Relaxed structures: PdZn

A uniaxial stress strained PdZn along [100]. Positive strain is tensile. The atoms and the rest of the lattice relaxed, so that the only stress is the imposed one.

PdZn (P4/mmm), relaxed in PW91 (SIESTA):
{"group": "P4/mmm", "cell": {"a": 2.86, "c": 3.499}, "sites": [["Pd", "1a", 0, 0, 0], ["Zn", "1d", 0.5, 0.5, 0.5]]}

PdZn (P4/mmm), -2% uniaxial strain along [100], relaxed in PBEsol (VASP):
{"group": "Pmmm", "cell": {"a": 2.809, "b": 2.864, "c": 3.394}, "sites": [["Pd", "1a", 0, 0, 0], ["Zn", "1h", 0.5, 0.5, 0.5]]}

PdZn (P4/mmm), -2% uniaxial strain along [100], relaxed in PBE (GPAW):
{"group": "Pmmm", "cell": {"a": 2.854, "b": 2.91, "c": 3.45}, "sites": [["Pd", "1a", 0, 0, 0], ["Zn", "1h", 0.5, 0.5, 0.5]]}

PdZn (P4/mmm), -2% uniaxial strain along [100], relaxed in PW91 (SIESTA):
{"group": "Pmmm", "cell": {"a": 2.803, "b": 2.86, "c": 3.542}, "sites": [["Pd", "1a", 0, 0, 0], ["Zn", "1h", 0.5, 0.5, 0.5]]}

PdZn (P4/mmm), -1% uniaxial strain along [100], relaxed in PBEsol (VASP):
{"group": "Pmmm", "cell": {"a": 2.837, "b": 2.865, "c": 3.369}, "sites": [["Pd", "1a", 0, 0, 0], ["Zn", "1h", 0.5, 0.5, 0.5]]}

PdZn (P4/mmm), -1% uniaxial strain along [100], relaxed in PBE (GPAW):
{"group": "Pmmm", "cell": {"a": 2.883, "b": 2.912, "c": 3.423}, "sites": [["Pd", "1a", 0, 0, 0], ["Zn", "1h", 0.5, 0.5, 0.5]]}

PdZn (P4/mmm), -1% uniaxial strain along [100], relaxed in PW91 (SIESTA):
{"group": "Pmmm", "cell": {"a": 2.831, "b": 2.863, "c": 3.515}, "sites": [["Pd", "1a", 0, 0, 0], ["Zn", "1h", 0.5, 0.5, 0.5]]}

PdZn (P4/mmm), +1% uniaxial strain along [100], relaxed in PBEsol (VASP):
{"group": "Pmmm", "cell": {"a": 2.865, "b": 2.895, "c": 3.322}, "sites": [["Pd", "1a", 0, 0, 0], ["Zn", "1h", 0.5, 0.5, 0.5]]}

PdZn (P4/mmm), +1% uniaxial strain along [100], relaxed in PBE (GPAW):
{"group": "Pmmm", "cell": {"a": 2.912, "b": 2.942, "c": 3.375}, "sites": [["Pd", "1a", 0, 0, 0], ["Zn", "1h", 0.5, 0.5, 0.5]]}

PdZn (P4/mmm), +1% uniaxial strain along [100], relaxed in PW91 (SIESTA):
{"group": "Pmmm", "cell": {"a": 2.865, "b": 2.888, "c": 3.463}, "sites": [["Pd", "1a", 0, 0, 0], ["Zn", "1h", 0.5, 0.5, 0.5]]}

PdZn (P4/mmm), +2% uniaxial strain along [100], relaxed in PBEsol (VASP):
{"group": "Pmmm", "cell": {"a": 2.867, "b": 2.923, "c": 3.294}, "sites": [["Pd", "1a", 0, 0, 0], ["Zn", "1h", 0.5, 0.5, 0.5]]}

PdZn (P4/mmm), +2% uniaxial strain along [100], relaxed in PBE (GPAW):
{"group": "Pmmm", "cell": {"a": 2.913, "b": 2.971, "c": 3.349}, "sites": [["Pd", "1a", 0, 0, 0], ["Zn", "1h", 0.5, 0.5, 0.5]]}

PdZn (P4/mmm), +2% uniaxial strain along [100], relaxed in r2SCAN (GPAW):
{"group": "Pmmm", "cell": {"a": 2.895, "b": 2.949, "c": 3.299}, "sites": [["Pd", "1a", 0, 0, 0], ["Zn", "1h", 0.5, 0.5, 0.5]]}

PdZn (P4/mmm), +2% uniaxial strain along [100], relaxed in PW91 (SIESTA):
{"group": "Pmmm", "cell": {"a": 2.867, "b": 2.917, "c": 3.438}, "sites": [["Pd", "1a", 0, 0, 0], ["Zn", "1h", 0.5, 0.5, 0.5]]}

PdZn (P4/mmm), +2% uniaxial strain along [100], other dimensions held, relaxed in PBEsol (VASP):
{"group": "Pmmm", "cell": {"a": 2.866, "b": 2.923, "c": 3.344}, "sites": [["Pd", "1a", 0, 0, 0], ["Zn", "1h", 0.5, 0.5, 0.5]]}

PdZn (P4/mmm), +2% uniaxial strain along [100], other dimensions held, relaxed in PBE (GPAW):
{"group": "Pmmm", "cell": {"a": 2.913, "b": 2.971, "c": 3.398}, "sites": [["Pd", "1a", 0, 0, 0], ["Zn", "1h", 0.5, 0.5, 0.5]]}

PdZn (P4/mmm), +2% uniaxial strain along [100], other dimensions held, relaxed in PW91 (SIESTA):
{"group": "Pmmm", "cell": {"a": 2.86, "b": 2.917, "c": 3.498}, "sites": [["Pd", "1a", 0, 0, 0], ["Zn", "1h", 0.5, 0.5, 0.5]]}
